Computed properties of Sn2ZrSiGe4 (Pm)

This crystal was built from SnSiGe2 (Pm; itself made from Ge by substitution) by replacing 50% of the Si by Pb in an ordered pattern, then replacing Pb by Zr.

We optimised the atoms and lattice with plane-wave r2SCAN in our DFT code, keeping the symmetry. We then ran the hybrid HSE06 (VASP) on the result. For comparison we relaxed it with the machine-learned potential PET-OMat-S and LDA (our DFT code).

Computing times, on virtual CPUs of a shared Intel Xeon (Granite Rapids) server
Method | k-points | One run
r2SCAN (our DFT code) | 5×9×5 | 5 min on 2 CPUs
r2SCAN (VASP) | 5×9×5 | not given
LDA (our DFT code) | 5×9×5 | 86 s on 1 CPU
r2SCAN+rVV10 (our DFT code) | 5×9×5 | 2.8 min on 2 CPUs
HSE06 (VASP) | 3×5×3 | not given
PET-OMat-S | n/a | under 1 s on 1 CPU
One run is the wall time to compute the 8-atom cell from scratch, at fixed geometry with those k-points, plus any analysis of its bands, orbitals and charges, which differs between methods.

The crystal is monoclinic, Pm (No. 6), with a = 7.076 Å, b = 4.196 Å, c = 7.330 Å, β = 90.9°. Its sites are Zr 1a (0.429, 0, 0.668); Si 1a (0.051, 0, 0.640); Ge 1b (0.557, 1/2, 0.849), 1a (0.942, 0, 0.323), 1a (0.595, 0, 0.347), 1b (0.057, 1/2, 0.169); Sn 1b (0.932, 1/2, 0.819), 1b (0.437, 1/2, 0.186). Zr has 3 Ge at 2.64 and 1 Si at 2.68 Å.

Property | Method and value
Band gap (eV) | r2SCAN gives 0.05, HSE06 gives 0.39, LDA gives 0.00
Formation energy (eV/atom) | r2SCAN gives 0.174, PET-OMat-S gives 0.178, LDA gives 0.212
Volume per atom (Å³) | r2SCAN gives 27.20, PET-OMat-S gives 28.08, LDA gives 25.94
Highest TO phonon at Γ (cm⁻¹) | PET-OMat-S gives 339, LDA gives 345

The tight-binding model GFN1-xTB has no result, as it failed a test of convergence.

At 0 K, LDA finds a vibration that is very soft or unstable. In r2SCAN it is unstable against its elements.